Crystal record: MgHg3S2Se2 (Amm2)

MgHg3S2Se2 was derived from MgZn3S2Se2 (Amm2; itself made from ZnS by substitution) by replacing Zn by Hg.

We optimised the atoms and lattice with plane-wave PBEsol in VASP, keeping the symmetry. We then ran r2SCAN (VASP) and revPBE (GPAW) on the result. For comparison we relaxed it with the machine-learned potential SevenNet-0.

Computing times, on virtual CPUs of a shared server
Method | k-points | One run
PBEsol (VASP) | 6×4×4 | not given
revPBE (GPAW) | 6×4×4 | 2.6 min on 2 CPUs
r2SCAN (VASP) | 6×4×4 | not given
SevenNet-0 | n/a | under 1 s on 1 CPU
One run is the wall time to compute the 8-atom cell from scratch, at fixed geometry with those k-points, plus any analysis of its bands, orbitals and charges, which differs between methods.

Spin-orbit coupling is left out of the properties listed below, though the crystal holds Hg. The formation energy's elemental references include the S8 molecule.

Property | Method and value
Band gap (eV) | PBEsol gives 0.00, r2SCAN gives 0.26, revPBE gives 0.13
Formation energy (eV/atom) | PBEsol gives −0.453, SevenNet-0 gives −0.435
Volume per atom (Å³) | PBEsol gives 26.48, SevenNet-0 gives 27.97
Bulk modulus (GPa) | SevenNet-0 gives 45

It has no band gap in PBEsol. Local-orbital LDA in the program SIESTA disagrees on the formation energy, giving −0.605 eV/atom.

At 0 K, SevenNet-0 finds no imaginary vibration in a supercell of 16 atoms.

Orthorhombic, Amm2 (No. 38), with a = 4.233 Å, b = 8.422 Å, c = 11.884 Å
Mg 2a (0, 0, 0.4938)
S 4d (0, 0.244, 0.3779)
Hg 2a (0, 0, 0.9936), 4e (1/2, 0.253, 0.2566)
Se 2b (1/2, 0, 0.6183), 2b (1/2, 0, 0.1253)

Mg has 2 S at 2.48 and 2 Se at 2.58 Å; Hg has 2 S at 2.55 to 2.56 and 2 Se at 2.63 to 2.65 Å.